Relaxed structures: Zr4WC5

One point defect at a time was put into Zr4WC5: C vacancy (site 1 of 3); C vacancy (site 2 of 3). The perfect cell has 30 atoms. Its lattice was held, and the atoms relaxed.

A neutral C vacancy (site 1 of 3) in Zr4WC5 (R-3m), 30-atom cell, relaxed in PBE:
29
Lattice="-4.9116 -2.8357 0 4.9116 -2.8357 0 1.6372 0.9452 13.3854" pbc="T T T"
Zr -3.273 -1.891 1.393
Zr 0 -1.889 1.393
Zr 3.273 -1.891 1.352
C 0.001 -3.78 2.761
C -1.637 -0.946 2.755
C 1.636 -0.945 2.755
Zr -1.635 -2.839 4.103
Zr 1.637 -2.836 4.104
Zr 4.91 -2.832 4.103
C -3.272 -1.891 5.519
C 0 -1.888 5.519
C 3.273 -1.891 5.512
W 3.277 -3.776 6.682
W 1.642 -0.945 6.682
W -0.007 -3.785 6.751
C -1.635 -2.838 7.9
C 1.635 -2.837 7.899
C 4.911 -2.833 7.9
Zr -3.204 -1.932 9.207
Zr 3.203 -1.932 9.211
Zr 0 -1.809 9.207
C -1.638 -0.945 10.641
C 1.637 -0.945 10.641
Zr -1.709 -2.794 12.052
Zr 1.708 -2.795 12.054
Zr 0 -0.083 12.052
C -3.262 -1.898 13.36
C -0.001 -1.876 13.36
C 3.262 -1.898 13.36

A neutral C vacancy (site 2 of 3) in Zr4WC5 (R-3m), 30-atom cell, relaxed in PBE:
{"group": "C2/m", "cell": {"a": 5.671, "b": 9.823, "c": 13.518, "beta": 98.04}, "sites": [["C", "4g", 0, 0.3335, 0], ["C", "4i", 0.0969, 0.5, 0.7961], ["C", "4i", 0.1953, 0, 0.5888], ["C", "8j", 0.0997, 0.1676, 0.796], ["C", "8j", 0.1963, 0.3337, 0.5871], ["W", "2d", 0, 0.5, 0.5], ["W", "4h", 0, 0.1605, 0.5], ["Zr", "4i", 0.1016, 0, 0.3054], ["Zr", "4i", 0.1881, 0.5, 0.1062], ["Zr", "8j", 0.1031, 0.3333, 0.3098], ["Zr", "8j", 0.2089, 0.1736, 0.1064]]}
